Relaxed structures: Cd2Zn3O5

In Cd2Zn3O5, one Zn atom in 9 (site 1 of 3) was replaced by Mg or Al. All runs used one cell of 30 atoms, in which the atoms and the lattice relaxed.

Cd2Zn3O5 (R3m), relaxed in PBE (Quantum ESPRESSO):
{"group": "R3m", "cell": {"a": 3.382, "c": 42.538}, "sites": [["Cd", "3a", 0, 0, 0.2027], ["Cd", "3a", 0, 0, 0.7947], ["O", "3a", 0, 0, 0.1511], ["O", "3a", 0, 0, 0.3477], ["O", "3a", 0, 0, 0.559], ["O", "3a", 0, 0, 0.7423], ["O", "3a", 0, 0, 0.9531], ["Zn", "3a", 0, 0, 0.3944], ["Zn", "3a", 0, 0, 0.6052], ["Zn", "3a", 0, 0, 0.9998]]}

Mg substituting for Zn (site 1 of 3) in Cd2Zn3O5 (R3m), 1 in 9, relaxed in PBE (Quantum ESPRESSO):
30
Lattice="0.0001 5.8558 0.0001 5.0713 2.9279 0.0002 -1.6909 -0.9763 -14.1808" pbc="T T T"
Mg -1.691 -0.976 -14.177
Zn 0 1.952 -14.176
Zn 1.69 4.88 -14.176
O -0.001 1.951 -12.186
O 3.381 1.952 -12.2
O 1.69 4.879 -12.186
Zn 1.698 0.98 -11.563
Zn -0.008 3.908 -11.562
Zn 3.38 3.895 -11.562
O 1.69 0.976 -9.599
O 0 3.903 -9.599
O 3.38 3.904 -9.599
Cd -0.001 0 -8.625
Cd 1.69 2.927 -8.622
Cd 3.38 5.856 -8.622
O 0 0 -6.43
O 1.69 2.928 -6.427
O 3.381 5.856 -6.427
Cd 0 1.951 -5.445
Cd 3.382 1.953 -5.445
Cd 1.69 4.88 -5.444
O 0 1.949 -3.218
O 3.384 1.954 -3.218
O 1.688 4.881 -3.218
Zn 1.699 0.981 -2.596
Zn 0 3.894 -2.596
Zn 3.372 3.909 -2.596
O 1.681 0.97 -0.609
O 0 3.915 -0.609
O 3.391 3.898 -0.609

Al substituting for Zn (site 1 of 3) in Cd2Zn3O5 (R3m), 1 in 9, relaxed in PBE (Quantum ESPRESSO):
30
Lattice="0.0005 5.8281 0.0007 5.0481 2.9145 0.0015 -1.6858 -0.9733 -14.2124" pbc="T T T"
Zn -0.003 1.941 -14.21
Al 3.362 1.941 -14.185
Zn 1.68 4.855 -14.209
O 3.362 1.941 -12.391
O -0.003 1.942 -12.256
O 1.68 4.855 -12.256
Zn 1.662 0.96 -11.582
Zn 0.013 3.875 -11.582
Zn 3.363 3.902 -11.581
O 1.691 0.977 -9.66
O -0.017 3.895 -9.66
O 3.365 3.865 -9.659
Cd 0.007 0.004 -8.616
Cd 1.669 2.918 -8.627
Cd 3.363 5.815 -8.627
O 1.681 2.915 -6.451
O 3.366 5.826 -6.45
O 0.002 0.001 -6.438
Cd 3.361 1.94 -5.451
Cd 0 1.948 -5.445
Cd 1.687 4.854 -5.444
O 3.348 1.933 -3.158
O 0 1.963 -3.155
O 1.701 4.847 -3.154
Zn 1.668 0.963 -2.642
Zn 0 3.904 -2.642
Zn 3.381 3.876 -2.641
O 1.519 0.877 -0.548
O 3.529 3.791 -0.548
O 0 4.074 -0.549
